Relaxed structures: Pb3SnS2Te2

In Pb3SnS2Te2, every Pb atom was replaced by Mg, Cd or Hg. Each began in the structure of Pb3SnS2Te2, and the atoms and the lattice relaxed within its symmetry.

Pb3SnS2Te2 (P4/mmm), unstable to distortion according to a learned potential, relaxed in r2SCAN:
{"group": "P4/mmm", "cell": {"a": 4.43, "c": 12.482}, "sites": [["Pb", "1b", 0, 0, 0.5], ["Pb", "2h", 0.5, 0.5, 0.2487], ["S", "1c", 0.5, 0.5, 0], ["S", "1d", 0.5, 0.5, 0.5], ["Sn", "1a", 0, 0, 0], ["Te", "2g", 0, 0, 0.2467]]}

Pb3SnS2Te2 (P4/mmm), unstable to distortion according to a learned potential, relaxed in PBEsol:
{"group": "P4/mmm", "cell": {"a": 4.372, "c": 12.321}, "sites": [["Pb", "1b", 0, 0, 0.5], ["Pb", "2h", 0.5, 0.5, 0.2493], ["S", "1c", 0.5, 0.5, 0], ["S", "1d", 0.5, 0.5, 0.5], ["Sn", "1a", 0, 0, 0], ["Te", "2g", 0, 0, 0.2467]]}

Mg3SnS2Te2 (P4/mmm), unstable to distortion according to a learned potential, relaxed in r2SCAN:
{"group": "P4/mmm", "cell": {"a": 4.057, "c": 11.796}, "sites": [["Mg", "1b", 0, 0, 0.5], ["Mg", "2h", 0.5, 0.5, 0.2778], ["S", "1c", 0.5, 0.5, 0], ["S", "1d", 0.5, 0.5, 0.5], ["Sn", "1a", 0, 0, 0], ["Te", "2g", 0, 0, 0.262]]}

Mg3SnS2Te2 (P4/mmm), unstable to distortion according to a learned potential, relaxed in PBEsol:
{"group": "P4/mmm", "cell": {"a": 4.028, "c": 11.665}, "sites": [["Mg", "1b", 0, 0, 0.5], ["Mg", "2h", 0.5, 0.5, 0.2739], ["S", "1c", 0.5, 0.5, 0], ["S", "1d", 0.5, 0.5, 0.5], ["Sn", "1a", 0, 0, 0], ["Te", "2g", 0, 0, 0.2604]]}

Cd3SnS2Te2 (P4/mmm), unstable to distortion according to a learned potential, relaxed in r2SCAN:
{"group": "P4/mmm", "cell": {"a": 4.135, "c": 11.919}, "sites": [["Cd", "1b", 0, 0, 0.5], ["Cd", "2h", 0.5, 0.5, 0.2672], ["S", "1c", 0.5, 0.5, 0], ["S", "1d", 0.5, 0.5, 0.5], ["Sn", "1a", 0, 0, 0], ["Te", "2g", 0, 0, 0.2579]]}

Cd3SnS2Te2 (P4/mmm), unstable to distortion according to a learned potential, relaxed in PBEsol:
{"group": "P4/mmm", "cell": {"a": 4.088, "c": 11.758}, "sites": [["Cd", "1b", 0, 0, 0.5], ["Cd", "2h", 0.5, 0.5, 0.2649], ["S", "1c", 0.5, 0.5, 0], ["S", "1d", 0.5, 0.5, 0.5], ["Sn", "1a", 0, 0, 0], ["Te", "2g", 0, 0, 0.2575]]}

Hg3SnS2Te2 (P4/mmm), unstable to distortion according to a learned potential, relaxed in r2SCAN:
{"group": "P4/mmm", "cell": {"a": 4.119, "c": 12.143}, "sites": [["Hg", "1b", 0, 0, 0.5], ["Hg", "2h", 0.5, 0.5, 0.2686], ["S", "1c", 0.5, 0.5, 0], ["S", "1d", 0.5, 0.5, 0.5], ["Sn", "1a", 0, 0, 0], ["Te", "2g", 0, 0, 0.256]]}

Hg3SnS2Te2 (P4/mmm), unstable to distortion according to a learned potential, relaxed in PBEsol:
{"group": "P4/mmm", "cell": {"a": 4.067, "c": 11.996}, "sites": [["Hg", "1b", 0, 0, 0.5], ["Hg", "2h", 0.5, 0.5, 0.2658], ["S", "1c", 0.5, 0.5, 0], ["S", "1d", 0.5, 0.5, 0.5], ["Sn", "1a", 0, 0, 0], ["Te", "2g", 0, 0, 0.2561]]}

Hg3SnS2Te2 (P4/mmm), held on the lattice of Pb3SnS2Te2, relaxed in r2SCAN:
{"group": "P4/mmm", "cell": {"a": 4.427, "c": 12.517}, "sites": [["Hg", "1b", 0, 0, 0.5], ["Hg", "2h", 0.5, 0.5, 0.2823], ["S", "1c", 0.5, 0.5, 0], ["S", "1d", 0.5, 0.5, 0.5], ["Sn", "1a", 0, 0, 0], ["Te", "2g", 0, 0, 0.2661]]}

Hg3SnS2Te2 (P4/mmm), held on the lattice of Pb3SnS2Te2, relaxed in PBEsol:
{"group": "P4/mmm", "cell": {"a": 4.368, "c": 12.355}, "sites": [["Hg", "1b", 0, 0, 0.5], ["Hg", "2h", 0.5, 0.5, 0.2791], ["S", "1c", 0.5, 0.5, 0], ["S", "1d", 0.5, 0.5, 0.5], ["Sn", "1a", 0, 0, 0], ["Te", "2g", 0, 0, 0.2651]]}
